Relaxed structures: LiGe2As3

In LiGe2As3, a fraction x of the Ge atoms was replaced by Si. Every composition used one cell of 12 atoms with 4 of these sites, and the atoms and the lattice relaxed.

LiGe2As3 (Imm2), relaxed in HISS+SOC:
{"group": "Imm2", "cell": {"a": 3.918, "b": 11.927, "c": 5.788}, "sites": [["As", "2a", 0, 0, 0.7483], ["As", "4d", 0, 0.3315, 0.7328], ["Ge", "4d", 0, 0.1649, 0.9755], ["Li", "2b", 0, 0.5, 0.999]]}

Li2SiGe3As6 (P1), relaxed in PBEsol:
12
Lattice="1.9514 -5.9418 2.8954 -1.9502 -5.9476 -2.9082 3.9025 -0.0066 -5.8043" pbc="T T T"
As 1.911 -3.947 -4.471
As 1.958 -7.964 -4.42
Si 1.953 -9.902 -3.037
Ge 1.951 -1.945 -3.036
Li 1.993 -5.935 -2.926
Li 5.815 -5.948 -2.914
As 0.04 -9.939 -1.585
As 0 -5.99 -1.521
As -0.007 -1.982 -1.533
As 3.907 -5.858 -1.416
Ge 0 -7.943 -0.16
Ge -0.003 -4.016 -0.175

Li2SiGe3As6 (P1), relaxed in HSE06:
12
Lattice="1.9566 -5.9613 2.8951 -1.9553 -5.9664 -2.9064 3.9123 -0.006 -5.8018" pbc="T T T"
As 1.917 -3.946 -4.475
As 1.962 -8.01 -4.428
Si 1.958 -9.945 -3.04
Ge 1.955 -1.949 -3.037
Li 1.989 -5.958 -2.919
Li 5.839 -5.962 -2.908
As 0.04 -9.948 -1.589
As -0.001 -6.002 -1.502
As -0.006 -2.003 -1.538
As 3.917 -5.884 -1.415
Ge 0.001 -7.96 -0.155
Ge -0.002 -4.027 -0.168

LiSiGeAs3 (Cc), relaxed in PBEsol:
{"group": "Cc", "cell": {"a": 6.967, "b": 11.829, "c": 6.953, "beta": 112.54}, "sites": [["As", "4a", 0.1082, 0.0804, 0.6266], ["As", "4a", 0.1206, 0.4177, 0.6369], ["As", "4a", 0.1291, 0.2617, 0.1276], ["Ge", "4a", 0.2349, 0.0902, 0.0119], ["Li", "4a", 0.2515, 0.2484, 0.5052], ["Si", "4a", 0.2377, 0.4205, 0.0098]]}

LiSiGeAs3 (Cc), relaxed in HSE06:
{"group": "Cc", "cell": {"a": 6.966, "b": 11.862, "c": 6.961, "beta": 112.3}, "sites": [["As", "4a", 0.1092, 0.0799, 0.6285], ["As", "4a", 0.1209, 0.4199, 0.6389], ["As", "4a", 0.1275, 0.2599, 0.1246], ["Ge", "4a", 0.2361, 0.0893, 0.0123], ["Li", "4a", 0.2496, 0.2495, 0.5026], ["Si", "4a", 0.2386, 0.419, 0.0111]]}

LiSiGeAs3 (Cc), relaxed in HISS+SOC:
{"group": "Cc", "cell": {"a": 6.93, "b": 11.801, "c": 6.926, "beta": 112.36}, "sites": [["As", "4a", 0.1093, 0.0791, 0.6295], ["As", "4a", 0.1203, 0.421, 0.6393], ["As", "4a", 0.1281, 0.2592, 0.1233], ["Ge", "4a", 0.2368, 0.0889, 0.012], ["Li", "4a", 0.2485, 0.2497, 0.5029], ["Si", "4a", 0.2389, 0.4186, 0.011]]}

Li2Si3GeAs6 (P1), relaxed in PBEsol:
12
Lattice="1.9205 -5.8789 2.8758 -1.9216 -5.8824 -2.8822 3.8421 -0.0028 -5.758" pbc="T T T"
As 1.913 -3.911 -4.462
As 1.956 -7.863 -4.41
Si 1.918 -9.794 -3.034
Ge 1.917 -1.913 -3.041
Li -1.88 -5.888 -2.915
Li 1.883 -5.867 -2.903
As 0.003 -9.761 -1.564
As 3.842 -5.786 -1.47
As -0.038 -2.038 -1.519
As 0.005 -5.928 -1.366
Si 0 -7.859 -0.12
Si 0 -3.974 -0.136

Li2Si3GeAs6 (P1), relaxed in HSE06:
12
Lattice="1.9259 -5.8928 2.8756 -1.9277 -5.8965 -2.8821 3.854 -0.0026 -5.758" pbc="T T T"
As 1.921 -3.91 -4.466
As 1.962 -7.902 -4.419
Si 1.925 -9.825 -3.031
Ge 1.924 -1.924 -3.033
Li -1.895 -5.895 -2.911
Li 1.896 -5.887 -2.901
As 0.003 -9.765 -1.573
As 3.851 -5.812 -1.453
As -0.038 -2.049 -1.528
As 0.003 -5.932 -1.365
Si 0 -7.867 -0.124
Si -0.001 -3.98 -0.136

LiSi2As3 (started in Imm2), relaxed in PBEsol:
{"group": "Cm", "cell": {"a": 6.885, "b": 11.695, "c": 3.819, "beta": 123.68}, "sites": [["As", "2a", 0.2427, 0.5, 0.2425], ["As", "4b", 0.2698, 0.1712, 0.2699], ["Li", "2a", 0.0058, 0, 0.0055], ["Si", "4b", 0.024, 0.3351, 0.0241]]}

LiSi2As3 (Imm2), relaxed in HSE06:
{"group": "Imm2", "cell": {"a": 3.828, "b": 11.72, "c": 5.733}, "sites": [["As", "2a", 0, 0, 0.759], ["As", "4d", 0, 0.3277, 0.7288], ["Li", "2b", 0, 0.5, 0.9946], ["Si", "4d", 0, 0.1649, 0.9763]]}

LiSi2As3 (Imm2), relaxed in HISS+SOC:
{"group": "Imm2", "cell": {"a": 3.81, "b": 11.669, "c": 5.707}, "sites": [["As", "2b", 0, 0.5, 0.7607], ["As", "4d", 0, 0.1732, 0.7279], ["Li", "2a", 0, 0, 0.9935], ["Si", "4d", 0, 0.3351, 0.977]]}
